Tetragonal Ti4NiBi2 from first principles

The starting structure is Materials Project mp-571457.

Method
VASP relaxed the atoms and the lattice in PBE, with PBE PAW potentials (Ti_pv, Ni_pv, Bi), a 520 eV cutoff, Gaussian smearing of 0.1 eV and 6×6×6 k-points along the computed cell's own vectors. The spins are collinear and spin–orbit coupling is left out, so no moment has an orbital part. An atom's moment is the part within a sphere round it, so the atoms' moments needn't add up to the cell's.

Computing times, on virtual CPUs of a shared server
Method | k-points | Work | Runs | Total CPU time
PBE (VASP) | 6×6×6 | 1 cell of 14 atoms, relaxed | 5 | 8.3 h
A total includes any relaxation, mostly from another method's geometry, and further runs for band edges, spin states, other properties or references, whose cells and meshes can differ.

The PBE formation energy is against the pure elements, each relaxed by the same method, and has no fitted corrections. In a test on known compounds, such values lay typically 0.05 eV per atom from measured enthalpies, and over 0.18 in one case of ten. It doesn't show whether the crystal is stable against other compounds.

Results
Net spin moment of the 14-atom cell: PBE gives 0.00 μB
Formation energy: PBE gives −0.286 eV/atom
Volume: PBE gives 19.51 Å³ per atom

In PBE the state given has no atom with a moment of 0.1 μB or more, and no gap or one of under 0.1 eV. Its spins started with sizes of 1.5 μB on Ni. The crystal was first relaxed from a start with parallel spins, and two other patterns of signs were then tried at that geometry. Both ended with much the same moments as the first. An order that wasn't tried may lie lower. The relaxation kept the symmetry of the atoms and their starting spins. Any distortions of under 0.02 Å were then averaged out.

Structure
The crystal is tetragonal, I4/mcm (No. 140), with a = 10.667 Å, c = 4.801 Å. These and the sites are of the conventional cell, and the computed one has 14 atoms.

Element | Site | Position | Spin moment in PBE (μB)
Ti | 16k | 0.0810, 0.1966, 0 | 0.00
Ni | 4a | 0, 0, 1/4 | 0.00
Bi | 8h | 0.3600, 0.1400, 0 | 0.00

Experiment
The measured lattice constant a is 10.554 Å (Richter et al., 1997), while PBE gives 10.667 Å. The measured lattice constant c is 4.814 Å (Richter et al., 1997), while PBE gives 4.801 Å.